Relaxed structures: In3GaAl4N8

One point defect at a time was put into In3GaAl4N8: N vacancy (site 1 of 8); Al vacancy (site 3 of 4); In interstitial. The perfect cell has 32 atoms. Its lattice was held, and the atoms relaxed.

In3GaAl4N8 (Pm), relaxed in r2SCAN (VASP):
{"group": "Pm", "cell": {"a": 7.767, "b": 3.255, "c": 7.807, "beta": 93.88}, "sites": [["Al", "1a", 0.4107, 0, 0.5826], ["Al", "1b", 0.0882, 0.5, 0.4286], ["Al", "1b", 0.1741, 0.5, 0.8233], ["Al", "1b", 0.6629, 0.5, 0.3349], ["Ga", "1b", 0.5735, 0.5, 0.9084], ["In", "1a", 0.3374, 0, 0.1702], ["In", "1a", 0.8316, 0, 0.6572], ["In", "1a", 0.9134, 0, 0.0899], ["N", "1a", 0.1497, 0, 0.9511], ["N", "1a", 0.2188, 0, 0.4122], ["N", "1a", 0.6184, 0, 0.4605], ["N", "1a", 0.7082, 0, 0.8912], ["N", "1b", 0.0026, 0.5, 0.6443], ["N", "1b", 0.3908, 0.5, 0.7173], ["N", "1b", 0.5058, 0.5, 0.1417], ["N", "1b", 0.894, 0.5, 0.2667]]}

In3GaAl4N8 (Pm), relaxed in PBEsol (VASP):
{"group": "Pm", "cell": {"a": 7.763, "b": 3.255, "c": 7.799, "beta": 93.84}, "sites": [["Al", "1a", 0.0886, 0, 0.4279], ["Al", "1a", 0.1738, 0, 0.8242], ["Al", "1a", 0.6632, 0, 0.3348], ["Al", "1b", 0.4112, 0.5, 0.5831], ["Ga", "1a", 0.5735, 0, 0.9083], ["In", "1b", 0.3371, 0.5, 0.1702], ["In", "1b", 0.8314, 0.5, 0.6571], ["In", "1b", 0.913, 0.5, 0.0893], ["N", "1a", 0.0019, 0, 0.6444], ["N", "1a", 0.3912, 0, 0.7181], ["N", "1a", 0.5051, 0, 0.1411], ["N", "1a", 0.8944, 0, 0.2653], ["N", "1b", 0.1492, 0.5, 0.9522], ["N", "1b", 0.2194, 0.5, 0.4121], ["N", "1b", 0.6192, 0.5, 0.4607], ["N", "1b", 0.7077, 0.5, 0.8911]]}

A neutral N vacancy (site 1 of 8) in In3GaAl4N8 (Pm), 32-atom cell, relaxed in r2SCAN (VASP):
31
Lattice="0 -6.5096 0 7.7665 0 0.0343 -0.5632 3.2548 7.7867" pbc="T T T"
In 7.085 -1.627 0.618
In 7.041 -4.882 0.733
N 3.884 -3.259 1.172
N 3.884 0.004 1.172
In 2.53 -4.882 1.337
In 2.524 -1.627 1.364
N 6.845 -3.221 2.081
N 6.845 -0.034 2.081
Al 5.055 -3.122 2.597
Al 5.055 -0.133 2.597
N 1.498 -4.882 3.244
N 1.48 -1.627 3.252
Al 0.45 -3.243 3.361
Al 0.45 -0.012 3.361
N 4.555 -1.627 3.643
Al 2.862 -1.627 4.569
Al 2.718 1.627 4.687
In 5.863 1.627 4.886
N 7.384 -3.308 5.049
N 7.384 0.054 5.049
In 6.118 -1.627 5.193
N 2.613 -3.237 5.626
N 2.613 -0.018 5.626
Al 0.847 -3.259 6.416
Al 0.847 0.004 6.416
N 4.988 1.627 6.897
N 4.981 -1.627 6.976
Ga 3.952 -3.26 7.109
Ga 3.952 0.005 7.109
N 0.624 -1.627 7.408
N 0.693 1.627 7.407

A neutral N vacancy (site 1 of 8) in In3GaAl4N8 (Pm), 32-atom cell, relaxed in PBEsol (VASP):
31
Lattice="0 -6.5104 0 7.7626 0 0.0375 -0.5596 3.2552 7.7787" pbc="T T T"
In 7.075 -1.628 0.621
In 7.036 -4.883 0.73
N 3.875 -3.26 1.166
N 3.875 0.004 1.166
In 2.525 -4.883 1.334
In 2.522 -1.628 1.363
N 6.845 -3.223 2.072
N 6.845 -0.032 2.072
Al 5.052 -3.131 2.598
Al 5.052 -0.124 2.598
N 1.506 -4.883 3.239
N 1.485 -1.628 3.247
Al 0.455 -3.245 3.353
Al 0.455 -0.01 3.353
N 4.558 -1.628 3.644
Al 2.866 -1.628 4.57
Al 2.74 1.628 4.68
In 5.867 1.628 4.893
N 7.375 -3.311 5.047
N 7.375 0.055 5.047
In 6.115 -1.628 5.187
N 2.619 -3.237 5.628
N 2.619 -0.018 5.628
Al 0.848 -3.261 6.416
Al 0.848 0.006 6.416
N 4.984 1.628 6.893
N 4.979 -1.628 6.97
Ga 3.953 -3.259 7.104
Ga 3.953 0.004 7.104
N 0.623 -1.628 7.407
N 0.689 1.628 7.411

A neutral Al vacancy (site 3 of 4) in In3GaAl4N8 (Pm), 32-atom cell, spin-polarized, relaxed in r2SCAN (VASP):
31
Lattice="0 -6.5096 0 7.7665 0 0.0343 -0.5632 3.2548 7.7867" pbc="T T T"
In 7.022 -4.836 0.693
In 7.022 -1.674 0.693
N 3.637 0 0.893
N 3.873 -3.255 1.086
In 2.527 -4.838 1.4
In 2.527 -1.672 1.4
N 7.182 0 1.945
N 6.803 -3.255 2.119
Al 4.972 -3.255 2.586
N 1.479 -4.859 3.259
N 1.479 -1.651 3.259
Al 0.436 -3.255 3.377
Al 0.55 0 3.402
N 4.472 -4.63 3.73
N 4.472 -1.879 3.73
Al 2.834 -1.663 4.598
Al 2.834 1.663 4.598
N -0.349 0 5.007
N -0.346 -3.255 5.051
In 6.075 -1.62 5.079
In 6.075 1.62 5.079
N 2.611 0 5.591
N 2.57 -3.255 5.655
Al 0.88 0 6.43
Al 0.86 -3.255 6.473
N 5.005 -1.616 6.934
N 5.005 1.616 6.934
Ga 3.978 -3.255 7.008
Ga 3.932 0 7.06
N 0.629 -1.605 7.437
N 0.629 1.605 7.437

A neutral Al vacancy (site 3 of 4) in In3GaAl4N8 (Pm), 32-atom cell, spin-polarized, relaxed in PBEsol (VASP):
31
Lattice="0 -6.5104 0 7.7626 0 0.0375 -0.5596 3.2552 7.7787" pbc="T T T"
In 7.017 -4.86 0.703
In 7.017 -1.651 0.703
N 3.659 0 0.922
N 3.856 -3.255 1.073
In 2.524 -4.854 1.389
In 2.524 -1.657 1.389
N 7.137 0 1.944
N 6.811 -3.255 2.099
Al 4.985 -3.255 2.552
N 1.485 -4.859 3.251
N 1.485 -1.652 3.251
Al 0.443 -3.255 3.358
Al 0.528 0 3.355
N 4.477 -4.58 3.753
N 4.477 -1.93 3.753
Al 2.827 -1.667 4.602
Al 2.827 1.667 4.602
N -0.342 -3.255 5.046
N -0.351 0 4.996
In 6.078 -1.623 5.082
In 6.078 1.623 5.082
N 2.623 0 5.587
N 2.574 -3.255 5.665
Al 0.885 0 6.424
Al 0.865 -3.255 6.484
N 5.006 -1.617 6.928
N 5.006 1.617 6.928
Ga 3.976 -3.255 7.029
Ga 3.941 0 7.052
N 0.629 -1.601 7.428
N 0.629 1.601 7.428

A neutral In interstitial in In3GaAl4N8 (Pm), 32-atom cell, spin-polarized, relaxed in r2SCAN (VASP):
33
Lattice="0 -6.5096 0 7.7665 0 0.0343 -0.5632 3.2548 7.7867" pbc="T T T"
In 7.057 -4.932 0.89
N 3.868 -3.27 1.076
N 3.869 -0.083 1.076
In 2.52 -1.676 1.338
In 2.575 -4.931 1.522
In 7.115 -1.677 1.786
N 6.694 -3.543 2.628
Al 4.807 -3.299 2.644
Al 4.807 -0.054 2.644
N 6.694 0.189 2.628
N 1.337 -1.677 3.238
N 1.506 -4.932 3.43
N 4.265 -4.932 3.429
N 4.493 -1.677 3.609
Al 0.531 -3.383 3.672
Al 0.531 0.03 3.672
Al 2.846 -1.677 4.525
In 6.097 1.578 4.454
Al 2.978 1.578 4.799
In 6.055 -1.677 5.238
N 7.371 -3.349 5.341
N 7.371 -0.005 5.341
N 2.599 -3.185 5.557
N 2.599 -0.168 5.557
N 4.601 1.578 6.284
Al 1.022 -3.22 6.534
Al 1.023 -0.132 6.534
Ga 3.919 -3.274 7.047
Ga 3.918 -0.079 7.046
N 5.017 -1.676 7.066
In 6.6 1.575 7.073
N 1.024 1.579 7.263
N 0.695 -1.676 7.586

A neutral In interstitial in In3GaAl4N8 (Pm), 32-atom cell, spin-polarized, relaxed in PBEsol (VASP):
33
Lattice="0 -6.5104 0 7.7626 0 0.0375 -0.5596 3.2552 7.7787" pbc="T T T"
In 7.05 -4.932 0.888
N 3.855 -3.272 1.069
N 3.856 -0.081 1.07
In 2.512 -1.676 1.338
In 2.568 -4.932 1.523
In 7.117 -1.676 1.791
N 6.706 -3.554 2.613
Al 4.813 -3.298 2.635
Al 4.813 -0.055 2.635
N 6.706 0.202 2.613
N 1.346 -1.677 3.234
N 1.524 -4.932 3.431
N 4.271 -4.932 3.426
N 4.508 -1.677 3.607
Al 0.541 -3.384 3.669
Al 0.541 0.031 3.669
Al 2.854 -1.677 4.519
In 6.099 1.579 4.45
Al 2.984 1.579 4.804
In 6.05 -1.677 5.23
N 7.358 -3.348 5.341
N 7.358 -0.006 5.342
N 2.601 -3.183 5.558
N 2.602 -0.171 5.558
N 4.59 1.579 6.281
Al 1.018 -3.218 6.537
Al 1.019 -0.138 6.537
Ga 3.918 -3.273 7.043
Ga 3.918 -0.081 7.043
N 5.018 -1.677 7.063
In 6.588 1.573 7.068
N 1.018 1.578 7.259
N 0.678 -1.677 7.595
